Relaxed structures: AgCuHgGeS4

A uniaxial stress strained AgCuHgGeS4 along [100]. Positive strain is tensile. The atoms and the rest of the lattice relaxed, so that the only stress is the imposed one.

AgCuHgGeS4 (I-4), relaxed in PBEsol (VASP):
{"group": "I-4", "cell": {"a": 5.584, "c": 10.724}, "sites": [["Ag", "2a", 0, 0, 0], ["Cu", "2b", 0, 0, 0.5], ["Ge", "2c", 0, 0.5, 0.25], ["Hg", "2d", 0, 0.5, 0.75], ["S", "8g", 0.2087, 0.2574, 0.3785]]}

AgCuHgGeS4 (I-4), -1% uniaxial strain along [100], relaxed in HSE06 (VASP):
{"group": "C2", "cell": {"a": 7.908, "b": 11.05, "c": 5.553, "beta": 134.59}, "sites": [["Ag", "2a", 0, 0.9991, 0], ["Cu", "2a", 0, 0.5006, 0], ["Ge", "2b", 0, 0.2499, 0.5], ["Hg", "2b", 0, 0.7503, 0.5], ["S", "4c", 0.2065, 0.3733, 0.4662], ["S", "4c", 0.2395, 0.1267, 0.9467]]}

AgCuHgGeS4 (I-4), -1% uniaxial strain along [100], relaxed in PBEsol (VASP):
{"group": "C2", "cell": {"a": 7.873, "b": 10.769, "c": 5.528, "beta": 134.58}, "sites": [["Ag", "2a", 0, 0.9988, 0], ["Cu", "2a", 0, 0.5009, 0], ["Ge", "2b", 0, 0.2498, 0.5], ["Hg", "2b", 0, 0.7505, 0.5], ["S", "4c", 0.2082, 0.3784, 0.4651], ["S", "4c", 0.2423, 0.1216, 0.9517]]}

AgCuHgGeS4 (I-4), -1% uniaxial strain along [100], relaxed in r2SCAN (VASP):
{"group": "C2", "cell": {"a": 7.943, "b": 10.844, "c": 5.578, "beta": 134.59}, "sites": [["Ag", "2a", 0, 0.9988, 0], ["Cu", "2a", 0, 0.5008, 0], ["Ge", "2b", 0, 0.2497, 0.5], ["Hg", "2b", 0, 0.7505, 0.5], ["S", "4c", 0.2046, 0.3765, 0.4626], ["S", "4c", 0.2413, 0.1236, 0.9469]]}

AgCuHgGeS4 (I-4), -2% uniaxial strain along [100], relaxed in HSE06 (VASP):
{"group": "C2", "cell": {"a": 7.885, "b": 11.095, "c": 5.497, "beta": 134.16}, "sites": [["Ag", "2a", 0, 0.9982, 0], ["Cu", "2a", 0, 0.5013, 0], ["Ge", "2b", 0, 0.2497, 0.5], ["Hg", "2b", 0, 0.7506, 0.5], ["S", "4c", 0.2062, 0.3733, 0.4655], ["S", "4c", 0.2392, 0.1268, 0.9469]]}

AgCuHgGeS4 (I-4), -2% uniaxial strain along [100], relaxed in PBEsol (VASP):
{"group": "C2", "cell": {"a": 7.85, "b": 10.815, "c": 5.472, "beta": 134.17}, "sites": [["Ag", "2a", 0, 0.9977, 0], ["Cu", "2a", 0, 0.5017, 0], ["Ge", "2b", 0, 0.2495, 0.5], ["Hg", "2b", 0, 0.751, 0.5], ["S", "4c", 0.2077, 0.3783, 0.4642], ["S", "4c", 0.2421, 0.1218, 0.9521]]}

AgCuHgGeS4 (I-4), -2% uniaxial strain along [100], relaxed in r2SCAN (VASP):
{"group": "C2", "cell": {"a": 7.918, "b": 10.89, "c": 5.521, "beta": 134.17}, "sites": [["Ag", "2a", 0, 0.9977, 0], ["Cu", "2a", 0, 0.5015, 0], ["Ge", "2b", 0, 0.2494, 0.5], ["Hg", "2b", 0, 0.7511, 0.5], ["S", "4c", 0.2041, 0.3764, 0.4618], ["S", "4c", 0.2411, 0.1237, 0.9474]]}

AgCuHgGeS4 (I-4), -3% uniaxial strain along [100], relaxed in HSE06 (VASP):
{"group": "C2", "cell": {"a": 7.862, "b": 11.139, "c": 5.441, "beta": 133.74}, "sites": [["Ag", "2a", 0, 0.9974, 0], ["Cu", "2a", 0, 0.5019, 0], ["Ge", "2b", 0, 0.2496, 0.5], ["Hg", "2b", 0, 0.7508, 0.5], ["S", "4c", 0.206, 0.3732, 0.4648], ["S", "4c", 0.2389, 0.127, 0.947]]}

AgCuHgGeS4 (I-4), -3% uniaxial strain along [100], relaxed in PBEsol (VASP):
{"group": "C2", "cell": {"a": 7.827, "b": 10.86, "c": 5.416, "beta": 133.74}, "sites": [["Ag", "2a", 0, 0.9966, 0], ["Cu", "2a", 0, 0.5025, 0], ["Ge", "2b", 0, 0.2492, 0.5], ["Hg", "2b", 0, 0.7515, 0.5], ["S", "4c", 0.2072, 0.3782, 0.4633], ["S", "4c", 0.2418, 0.1219, 0.9525]]}

AgCuHgGeS4 (I-4), -3% uniaxial strain along [100], relaxed in r2SCAN (VASP):
{"group": "C2", "cell": {"a": 7.895, "b": 10.937, "c": 5.465, "beta": 133.74}, "sites": [["Ag", "2a", 0, 0.9965, 0], ["Cu", "2a", 0, 0.5023, 0], ["Ge", "2b", 0, 0.2492, 0.5], ["Hg", "2b", 0, 0.7516, 0.5], ["S", "4c", 0.2037, 0.3763, 0.461], ["S", "4c", 0.2408, 0.1239, 0.9477]]}

AgCuHgGeS4 (I-4), -3% uniaxial strain along [100], other dimensions held, relaxed in HSE06 (VASP):
{"group": "C2", "cell": {"a": 7.815, "b": 11.008, "c": 5.441, "beta": 134.13}, "sites": [["Ag", "2a", 0, 0.0021, 0], ["Cu", "2a", 0, 0.4984, 0], ["Ge", "2b", 0, 0.7503, 0.5], ["Hg", "2b", 0, 0.2492, 0.5], ["S", "4c", 0.2064, 0.6262, 0.9478], ["S", "4c", 0.2397, 0.8738, 0.5314]]}

AgCuHgGeS4 (I-4), -3% uniaxial strain along [100], other dimensions held, relaxed in PBEsol (VASP):
{"group": "C2", "cell": {"a": 7.779, "b": 10.724, "c": 5.416, "beta": 134.13}, "sites": [["Ag", "2a", 0, 0.0028, 0], ["Cu", "2a", 0, 0.4979, 0], ["Ge", "2b", 0, 0.7506, 0.5], ["Hg", "2b", 0, 0.2488, 0.5], ["S", "4c", 0.2078, 0.6214, 0.9517], ["S", "4c", 0.2422, 0.8786, 0.5314]]}

AgCuHgGeS4 (I-4), -3% uniaxial strain along [100], other dimensions held, relaxed in r2SCAN (VASP):
{"group": "C2", "cell": {"a": 7.849, "b": 10.798, "c": 5.465, "beta": 134.13}, "sites": [["Ag", "2a", 0, 0.0028, 0], ["Cu", "2a", 0, 0.498, 0], ["Ge", "2b", 0, 0.7506, 0.5], ["Hg", "2b", 0, 0.2487, 0.5], ["S", "4c", 0.2045, 0.6232, 0.9474], ["S", "4c", 0.2413, 0.8767, 0.534]]}
